Triclinic Hf4TiSnS12 from first principles

Hf4TiSnS12 was built from Hf2SnS6 (C2/m; itself made from HfS2 by substitution) by replacing 50% of the Sn by Ti in an ordered pattern.

How was it computed?
r2SCAN+D3(BJ): meta-GGA DFT (VASP), gave the structure
HSE06: hybrid DFT (VASP), at the r2SCAN+D3(BJ) geometry

Computing times, on virtual CPUs of a shared Intel Xeon server
Method | k-points | One run
r2SCAN+D3(BJ) (VASP) | 4×4×2 | 5.6 min on 4 CPUs
r2SCAN+rVV10 (VASP) | 4×4×2 | 8.3 min on 4 CPUs
HSE06 (VASP) | 2×2×1 | 6.4 min on 2 CPUs
One run is the wall time to compute the 18-atom cell from scratch, at fixed geometry with those k-points, plus any analysis of its bands, orbitals and charges, which differs between methods.

The formation energy's elemental references include the S8 molecule.

Where are the atoms?
Triclinic, P-1 (No. 2), with a = 6.878 Å, b = 6.879 Å, c = 9.506 Å, α = 95.7°, β = 95.7°, γ = 116.8°
S 2i (0.012, 0.767, 0.058), 2i (0.511, 0.266, 0.055), 2i (0.165, 0.408, 0.608), 2i (0.354, 0.112, 0.391), 2i (0.325, 0.567, 0.285), 2i (0.819, 0.069, 0.276)
Ti 1h (1/2, 1/2, 1/2)
Sn 1b (0, 0, 1/2)
Hf 2i (0.168, 0.170, 0.167), 2i (0.665, 0.665, 0.168)

What does the calculation predict?
Band gap (eV): r2SCAN+D3(BJ) gives 0.59, HSE06 gives 1.15
Formation energy (eV/atom): r2SCAN+D3(BJ) gives −1.587
Volume per atom (Å³): r2SCAN+D3(BJ) gives 21.91
Harmonic-mean electron mass (m_e): r2SCAN+D3(BJ) gives 0.705

In r2SCAN+D3(BJ) the gap is indirect; the valence edge is mainly S p. Local-orbital vdW-DF-cx in the program SIESTA disagrees on the band gap, giving 0.00 eV. All-electron LDA in the program FLEUR disagrees on the band gap, giving 0.14 eV.

What is known of its stability?
At 0 K, the machine-learned potential PET-OMAD-S+D3(BJ) finds no imaginary vibration in a supercell of 72 atoms. Its r2SCAN+D3(BJ) energy of mixing from Hf2SnS6 and Hf2TiS6 in the C2/m structure is +13 meV/atom.